Relaxed structures: Li2GeTe3

In Li2GeTe3, every Ge atom was replaced by Si or Sn. Each began in the structure of Li2GeTe3, and the atoms and the lattice relaxed within its symmetry.

Li2GeTe3 (Imm2), relaxed in LDA (GPAW):
{"group": "Imm2", "cell": {"a": 4.218, "b": 12.855, "c": 6.255}, "sites": [["Ge", "2a", 0, 0, 0.0346], ["Li", "4d", 0, 0.3348, 0.0011], ["Te", "2b", 0, 0.5, 0.2716], ["Te", "4d", 0, 0.1661, 0.2492]]}

Li2GeTe3 (Imm2), relaxed in MS2 (GPAW):
{"group": "Imm2", "cell": {"a": 4.275, "b": 13.139, "c": 6.4}, "sites": [["Ge", "2a", 0, 0, 0.0358], ["Li", "4d", 0, 0.3346, 0.0008], ["Te", "2b", 0, 0.5, 0.278], ["Te", "4d", 0, 0.1637, 0.2457]]}

Li2GeTe3 (Imm2), relaxed in SCAN0 (VASP):
{"group": "Imm2", "cell": {"a": 4.238, "b": 13.077, "c": 6.456}, "sites": [["Ge", "2a", 0, 0, 0.9621], ["Li", "4d", 0, 0.3344, 0.0005], ["Te", "2b", 0, 0.5, 0.718], ["Te", "4d", 0, 0.1636, 0.756]]}

Li2GeTe3 (Imm2), relaxed in vdW-DF-C09 (SIESTA):
{"group": "Imm2", "cell": {"a": 4.337, "b": 13.154, "c": 6.393}, "sites": [["Ge", "2a", 0, 0, 0.0352], ["Li", "4d", 0, 0.3353, 0.9996], ["Te", "2b", 0, 0.5, 0.2722], ["Te", "4d", 0, 0.1665, 0.2501]]}

Li2SiTe3 (Imm2), relaxed in LDA (GPAW):
{"group": "Imm2", "cell": {"a": 4.124, "b": 12.765, "c": 6.291}, "sites": [["Li", "4d", 0, 0.3359, 0.0027], ["Si", "2a", 0, 0, 0.0367], ["Te", "2b", 0, 0.5, 0.2809], ["Te", "4d", 0, 0.1627, 0.242]]}

Li2SiTe3 (Imm2), relaxed in TM (VASP):
{"group": "Imm2", "cell": {"a": 4.146, "b": 12.911, "c": 6.384}, "sites": [["Li", "4d", 0, 0.3375, 0.0039], ["Si", "2a", 0, 0, 0.037], ["Te", "2b", 0, 0.5, 0.2838], ["Te", "4d", 0, 0.162, 0.2391]]}

Li2SiTe3 (Imm2), relaxed in vdW-DF-C09 (SIESTA):
{"group": "Imm2", "cell": {"a": 4.215, "b": 13.003, "c": 6.448}, "sites": [["Li", "4d", 0, 0.3372, 0.9988], ["Si", "2a", 0, 0, 0.9614], ["Te", "2b", 0, 0.5, 0.7167], ["Te", "4d", 0, 0.1632, 0.7587]]}

Li2SnTe3 (Imm2), relaxed in PBEsol (VASP):
{"group": "Imm2", "cell": {"a": 4.455, "b": 13.404, "c": 6.348}, "sites": [["Li", "4d", 0, 0.3309, 0.9983], ["Sn", "2a", 0, 0, 0.0334], ["Te", "2b", 0, 0.5, 0.2523], ["Te", "4d", 0, 0.171, 0.2622]]}

Li2SnTe3 (Imm2), relaxed in r2SCAN (VASP):
{"group": "Imm2", "cell": {"a": 4.474, "b": 13.545, "c": 6.462}, "sites": [["Li", "4d", 0, 0.3311, 0.0018], ["Sn", "2a", 0, 0, 0.965], ["Te", "2b", 0, 0.5, 0.742], ["Te", "4d", 0, 0.1695, 0.7413]]}

Li2SnTe3 (Imm2), relaxed in LDA (GPAW):
{"group": "Imm2", "cell": {"a": 4.403, "b": 13.224, "c": 6.232}, "sites": [["Li", "4d", 0, 0.3306, 0.999], ["Sn", "2a", 0, 0, 0.0321], ["Te", "2b", 0, 0.5, 0.2488], ["Te", "4d", 0, 0.1713, 0.264]]}

Li2SnTe3 (Imm2), relaxed in MS2 (GPAW):
{"group": "Imm2", "cell": {"a": 4.453, "b": 13.503, "c": 6.427}, "sites": [["Li", "4d", 0, 0.3312, 0.0012], ["Sn", "2a", 0, 0, 0.9658], ["Te", "2b", 0, 0.5, 0.7421], ["Te", "4d", 0, 0.1695, 0.7414]]}

Li2SnTe3 (Imm2), relaxed in TM (VASP):
{"group": "Imm2", "cell": {"a": 4.427, "b": 13.388, "c": 6.361}, "sites": [["Li", "4d", 0, 0.3318, 0.0013], ["Sn", "2a", 0, 0, 0.9653], ["Te", "2b", 0, 0.5, 0.7467], ["Te", "4d", 0, 0.1712, 0.7393]]}

Li2SnTe3 (Imm2), relaxed in SCAN0 (VASP):
{"group": "Imm2", "cell": {"a": 4.42, "b": 13.487, "c": 6.46}, "sites": [["Li", "4d", 0, 0.33, 0.0014], ["Sn", "2a", 0, 0, 0.9649], ["Te", "2b", 0, 0.5, 0.7396], ["Te", "4d", 0, 0.1688, 0.743]]}

Li2SnTe3 (Imm2), relaxed in vdW-DF-C09 (SIESTA):
{"group": "Imm2", "cell": {"a": 4.525, "b": 13.478, "c": 6.364}, "sites": [["Li", "4d", 0, 0.331, 0.9964], ["Sn", "2a", 0, 0, 0.0334], ["Te", "2b", 0, 0.5, 0.2507], ["Te", "4d", 0, 0.172, 0.265]]}

Li2SiTe3 (Imm2), held on the lattice of Li2GeTe3, relaxed in HSE06 (VASP):
{"group": "Imm2", "cell": {"a": 4.266, "b": 13.152, "c": 6.445}, "sites": [["Li", "4d", 0, 0.3351, 0.9998], ["Si", "2a", 0, 0, 0.0383], ["Te", "2b", 0, 0.5, 0.2909], ["Te", "4d", 0, 0.1593, 0.239]]}

Li2SiTe3 (Imm2), held on the lattice of Li2GeTe3, relaxed in PBEsol (VASP):
{"group": "Imm2", "cell": {"a": 4.266, "b": 13.013, "c": 6.368}, "sites": [["Li", "4d", 0, 0.336, 0], ["Si", "2a", 0, 0, 0.0375], ["Te", "2b", 0, 0.5, 0.2863], ["Te", "4d", 0, 0.1614, 0.2415]]}

Li2SiTe3 (Imm2), held on the lattice of Li2GeTe3, relaxed in r2SCAN (VASP):
{"group": "Imm2", "cell": {"a": 4.293, "b": 13.179, "c": 6.434}, "sites": [["Li", "4d", 0, 0.3354, 0.0008], ["Si", "2a", 0, 0, 0.0379], ["Te", "2b", 0, 0.5, 0.2882], ["Te", "4d", 0, 0.1593, 0.2395]]}

Li2SiTe3 (Imm2), held on the lattice of Li2GeTe3, relaxed in LDA (GPAW):
{"group": "Imm2", "cell": {"a": 4.218, "b": 12.851, "c": 6.257}, "sites": [["Li", "4d", 0, 0.3356, 0.9993], ["Si", "2a", 0, 0, 0.9636], ["Te", "2b", 0, 0.5, 0.7174], ["Te", "4d", 0, 0.162, 0.7568]]}

Li2SiTe3 (Imm2), held on the lattice of Li2GeTe3, relaxed in vdW-DF-C09 (SIESTA):
{"group": "Imm2", "cell": {"a": 4.338, "b": 13.162, "c": 6.39}, "sites": [["Li", "4d", 0, 0.3363, 0.9991], ["Si", "2a", 0, 0, 0.0379], ["Te", "2b", 0, 0.5, 0.2847], ["Te", "4d", 0, 0.1617, 0.243]]}
